Orthorhombic LaCoAl4 from first principles

The starting structure is Materials Project mp-12274.

Method
VASP relaxed the atoms and the lattice in PBE, with PBE PAW potentials (Al, Co, La), a 520 eV cutoff, Gaussian smearing of 0.1 eV and 4×7×4 k-points along the computed cell's own vectors. The spins are collinear and spin–orbit coupling is left out, so no moment has an orbital part. An atom's moment is the part within a sphere round it, so the atoms' moments needn't add up to the cell's.

Computing times, on virtual CPUs of a shared server
Method | k-points | Work | Runs | Total CPU time
PBE (VASP) | 4×7×4 | 1 cell of 12 atoms, relaxed | 6 | 7 h
A total includes any relaxation, mostly from another method's geometry, and further runs for band edges, spin states, other properties or references, whose cells and meshes can differ.

The PBE formation energy is against the pure elements, each relaxed by the same method, and has no fitted corrections. In a test on known compounds, such values lay typically 0.05 eV per atom from measured enthalpies, and over 0.18 in one case of ten. It doesn't show whether the crystal is stable against other compounds.

Structure
The crystal is orthorhombic (Pmma). Its 12-atom cell in fractional coordinates:
a, b, c = 7.704, 4.063, 6.994 Å; α, β, γ = 90°, 90°, 90°
Al 0.5 0 0
Al 0 0 0
Al 0.75 0.5 0.9552
Al 0.25 0.5 0.0448
Al 0.0707 0.5 0.7093
Al 0.9293 0.5 0.2907
Al 0.4293 0.5 0.7093
Al 0.5707 0.5 0.2907
Co 0.75 0 0.1823
Co 0.25 0 0.8177
La 0.75 0 0.612
La 0.25 0 0.388

Spin moments in μB, in the same order of atoms:
PBE: 0.00 0.00 0.00 0.00 0.00 0.00 0.00 0.00 0.00 0.00 0.00 0.00

Results
Property | Method and value
Net spin moment of the 12-atom cell | PBE gives 0.00 μB
Formation energy | PBE gives −0.519 eV/atom
Volume | PBE gives 18.24 Å³ per atom

In PBE the state given has no atom with a moment of 0.1 μB or more, and no gap or one of under 0.1 eV. Its spins started with sizes of 2.5 μB on Co. The crystal was first relaxed from a start with parallel spins, and two other patterns of signs were then tried at that geometry. Both ended with much the same moments as the first. An order that wasn't tried may lie lower. The relaxation kept the symmetry of the atoms and their starting spins. Any distortions of under 0.02 Å were then averaged out.

Experiment
The measured lattice constant a is 7.701 Å (Crystallography Open Database entry 1529171, 1977), while PBE gives 7.704 Å. The measured lattice constant b is 4.082 Å (Crystallography Open Database entry 1529171, 1977), while PBE gives 4.063 Å. The measured lattice constant c is 7.023 Å (Crystallography Open Database entry 1529171, 1977), while PBE gives 6.994 Å.